Relaxed structures: Cd4ZnO5

In Cd4ZnO5 at 8 GPa, every Zn atom was replaced by Mg, Cu or Sn. Each began in the structure of Cd4ZnO5, and the atoms and the lattice relaxed at 8 GPa within its symmetry.

Cd4MgO5 (R3m), at 8 GPa, relaxed in r2SCAN (VASP):
{"group": "R3m", "cell": {"a": 3.397, "c": 43.635}, "sites": [["Cd", "3a", 0, 0, 0.0008], ["Cd", "3a", 0, 0, 0.1957], ["Cd", "3a", 0, 0, 0.4036], ["Cd", "3a", 0, 0, 0.5982], ["Mg", "3a", 0, 0, 0.7985], ["O", "3a", 0, 0, 0.0498], ["O", "3a", 0, 0, 0.2446], ["O", "3a", 0, 0, 0.4531], ["O", "3a", 0, 0, 0.6472], ["O", "3a", 0, 0, 0.842]]}

Cd4MgO5 (R3m), at 8 GPa, relaxed in PBEsol (VASP):
{"group": "R3m", "cell": {"a": 3.39, "c": 43.384}, "sites": [["Cd", "3a", 0, 0, 0.0007], ["Cd", "3a", 0, 0, 0.1957], ["Cd", "3a", 0, 0, 0.4035], ["Cd", "3a", 0, 0, 0.5982], ["Mg", "3a", 0, 0, 0.7982], ["O", "3a", 0, 0, 0.0498], ["O", "3a", 0, 0, 0.2447], ["O", "3a", 0, 0, 0.4531], ["O", "3a", 0, 0, 0.6472], ["O", "3a", 0, 0, 0.8422]]}

Cd4CuO5 (R3m), at 8 GPa, spin-polarized, relaxed in r2SCAN (VASP):
{"group": "R3m", "cell": {"a": 3.428, "c": 42.564}, "sites": [["Cd", "3a", 0, 0, 0.001], ["Cd", "3a", 0, 0, 0.1936], ["Cd", "3a", 0, 0, 0.4047], ["Cd", "3a", 0, 0, 0.5974], ["Cu", "3a", 0, 0, 0.7972], ["O", "3a", 0, 0, 0.0513], ["O", "3a", 0, 0, 0.2437], ["O", "3a", 0, 0, 0.4557], ["O", "3a", 0, 0, 0.6475], ["O", "3a", 0, 0, 0.8412]]}

Cd4CuO5 (R3m), at 8 GPa, spin-polarized, relaxed in PBEsol (VASP):
{"group": "R3m", "cell": {"a": 3.389, "c": 42.805}, "sites": [["Cd", "3a", 0, 0, 0.0013], ["Cd", "3a", 0, 0, 0.1942], ["Cd", "3a", 0, 0, 0.4049], ["Cd", "3a", 0, 0, 0.5978], ["Cu", "3a", 0, 0, 0.7967], ["O", "3a", 0, 0, 0.0509], ["O", "3a", 0, 0, 0.2437], ["O", "3a", 0, 0, 0.4554], ["O", "3a", 0, 0, 0.6473], ["O", "3a", 0, 0, 0.8411]]}

Cd4SnO5 (R3m), at 8 GPa, relaxed in r2SCAN (VASP):
{"group": "R3m", "cell": {"a": 3.62, "c": 40.236}, "sites": [["Cd", "3a", 0, 0, 0.0035], ["Cd", "3a", 0, 0, 0.4051], ["Cd", "3a", 0, 0, 0.6008], ["Cd", "3a", 0, 0, 0.807], ["O", "3a", 0, 0, 0.1562], ["O", "3a", 0, 0, 0.351], ["O", "3a", 0, 0, 0.5323], ["O", "3a", 0, 0, 0.7534], ["O", "3a", 0, 0, 0.9492], ["Sn", "3a", 0, 0, 0.2081]]}

Cd4SnO5 (R3m), at 8 GPa, relaxed in PBEsol (VASP):
{"group": "R3m", "cell": {"a": 3.625, "c": 39.52}, "sites": [["Cd", "3a", 0, 0, 0.0037], ["Cd", "3a", 0, 0, 0.405], ["Cd", "3a", 0, 0, 0.6012], ["Cd", "3a", 0, 0, 0.8071], ["O", "3a", 0, 0, 0.156], ["O", "3a", 0, 0, 0.35], ["O", "3a", 0, 0, 0.5339], ["O", "3a", 0, 0, 0.7527], ["O", "3a", 0, 0, 0.9483], ["Sn", "3a", 0, 0, 0.2088]]}
